Relaxed structures: MnFePdSi

The outermost plane of Fe on both faces of a (110) film of MnFePdSi was replaced by Cr, Co or Cu. The film has 16 atoms in its cell. They relaxed, at the in-plane lattice that an earlier step gave it.

A (110) film of MnFePdSi, about 8 Å thick, spin-polarized, relaxed in PBEsol:
16
Lattice="5.8095 0 0 0 4.1079 0 0 0 19.1619" pbc="T T F"
Mn 5.711 2.054 6.355
Pd 1.497 0 6.511
Si 2.963 2.054 6.565
Fe 4.27 0 6.68
Si 0.031 0 8.504
Mn 2.919 0 8.55
Fe 1.458 2.054 8.544
Pd 4.388 2.054 8.606
Pd 1.483 0 10.556
Fe 4.362 0 10.618
Mn 0.014 2.054 10.612
Si 2.935 2.054 10.658
Fe 1.366 2.054 12.482
Si 0.059 0 12.597
Pd 4.402 2.054 12.651
Mn 2.807 0 12.807

A (110) film of MnFePdSi, about 8 Å thick, with Cr for the outermost Fe, spin-polarized, relaxed in PBEsol:
16
Lattice="5.8095 0 0 0 4.1079 0 0 0 19.4505" pbc="T T F"
Mn 0.081 2.054 6.239
Cr 4.22 0 6.535
Si 2.776 2.054 6.605
Pd 1.42 0 6.754
Pd 4.454 2.054 8.48
Fe 1.482 2.054 8.705
Mn 2.889 0 8.824
Si 0.106 0 8.854
Si 3.011 2.054 10.597
Mn 5.794 2.054 10.626
Fe 4.387 0 10.745
Pd 1.549 0 10.97
Pd 4.324 2.054 12.696
Si 5.681 0 12.845
Cr 1.315 2.054 12.915
Mn 2.986 0 13.211

A (110) film of MnFePdSi, about 8 Å thick, with Co for the outermost Fe, spin-polarized, relaxed in PBEsol:
16
Lattice="5.8095 0 0 0 4.1079 0 0 0 19.4505" pbc="T T F"
Mn 5.695 2.054 6.46
Pd 1.504 0 6.662
Si 2.97 2.054 6.687
Co 4.262 0 6.852
Si 0.04 0 8.658
Mn 2.909 0 8.719
Fe 1.468 2.054 8.686
Pd 4.39 2.054 8.723
Pd 1.485 0 10.727
Mn 0.005 2.054 10.731
Fe 4.373 0 10.765
Si 2.944 2.054 10.793
Co 1.357 2.054 12.599
Si 0.065 0 12.763
Pd 4.409 2.054 12.789
Mn 2.79 0 12.991

A (110) film of MnFePdSi, about 8 Å thick, with Cu for the outermost Fe, spin-polarized, relaxed in PBEsol:
16
Lattice="5.8095 0 0 0 4.1079 0 0 0 19.4505" pbc="T T F"
Mn 5.746 2.054 6.358
Cu 4.271 0 6.61
Pd 1.433 0 6.672
Si 2.816 2.054 6.735
Pd 4.453 2.054 8.621
Mn 2.92 0 8.709
Fe 1.485 2.054 8.706
Si 0.114 0 8.77
Fe 4.39 0 10.744
Mn 0.016 2.054 10.742
Si 3.019 2.054 10.681
Pd 1.548 0 10.829
Si 5.72 0 12.716
Cu 1.366 2.054 12.84
Pd 4.337 2.054 12.778
Mn 2.842 0 13.093
